PrCrGe3 (P63/mmc)

The starting structure is Materials Project mp-13007.

VASP relaxed the atoms and the lattice in PBE, with PBE PAW potentials (Cr_pv, Ge_d, Pr_3), a 520 eV cutoff, Gaussian smearing of 0.1 eV and 5×5×5 k-points along the computed cell's own vectors. The spins are collinear and spin–orbit coupling is left out, so no moment has an orbital part. An atom's moment is the part within a sphere round it, so the atoms' moments needn't add up to the cell's. In a test, such moments on V to Ni lay typically 0.2 to 0.4 μB from measured ordered moments. In a test, a search of spin orders like the one below ended with antiparallel spins for three in four known antiferromagnets, and with parallel ones for seven in eight ferromagnets.

Computing times, on virtual CPUs of a shared server
Method | k-points | Work | Runs | Total CPU time
PBE (VASP) | 5×5×5 | 1 cell of 10 atoms, relaxed | 6 | 4.7 h
A total includes any relaxation, mostly from another method's geometry, and further runs for band edges, spin states, other properties or references, whose cells and meshes can differ.

The 4f electrons of Pr are frozen in the core, as in Pr³⁺, so no computed moment includes theirs. By Hund's rules the free ion has 3.2 μB, from spin and orbit together, and a crystal's field can lower that. The PBE formation energy is against the pure elements, each relaxed by the same method, and has no fitted corrections. In a test on known compounds, such values lay typically 0.05 eV per atom from measured enthalpies, and over 0.18 in one case of ten. It doesn't show whether the crystal is stable against other compounds.

The crystal is hexagonal (P63/mmc). Its 10-atom cell in JSON:
{"lattice_angstrom": [[6.1794, 0.0, 0.0], [-3.0897, 5.3515, 0.0], [0.0, 0.0, 5.748]], "species": ["Cr", "Cr", "Ge", "Ge", "Ge", "Ge", "Ge", "Ge", "Pr", "Pr"], "fractional": [[0.0, 0.0, 0.0], [0.0, 0.0, 0.5], [0.808, 0.616, 0.75], [0.616, 0.808, 0.25], [0.384, 0.192, 0.75], [0.192, 0.384, 0.25], [0.192, 0.808, 0.25], [0.808, 0.192, 0.75], [0.3333, 0.6667, 0.75], [0.6667, 0.3333, 0.25]]}

Spin moments in μB, without the 4f electrons of Pr, in the same order of atoms:
PBE: 1.61 1.61 −0.04 −0.04 −0.04 −0.04 −0.04 −0.04 −0.06 −0.06

Net spin moment of the 10-atom cell, without the 4f electrons of Pr: PBE gives 2.76 μB
Formation energy: PBE gives −0.390 eV/atom
Volume: PBE gives 19.01 Å³ per atom

In PBE the state given has parallel spins, and no gap or one of under 0.1 eV. Its spins started with sizes of 3 μB on Cr. The crystal was first relaxed from a start with parallel spins, and two other patterns of signs were then tried at that geometry. The first state is the one given. The nearest other had antiparallel spins that cancel, and lay 8 meV per atom of Cr above it. So small a difference leaves the true order open. The relaxation kept the symmetry of the atoms and their starting spins. Any distortions of under 0.02 Å were then averaged out.

The measured lattice constant a is 6.1416 Å at 295 K (Bie et al., 2007; one of 2 reports), while PBE gives 6.179 Å. The measured lattice constant c is 5.7039 Å at 295 K (Bie et al., 2007; one of 2 reports), while PBE gives 5.748 Å. The measured magnetic order is ferromagnetic (Sichelschmidt et al., 2021).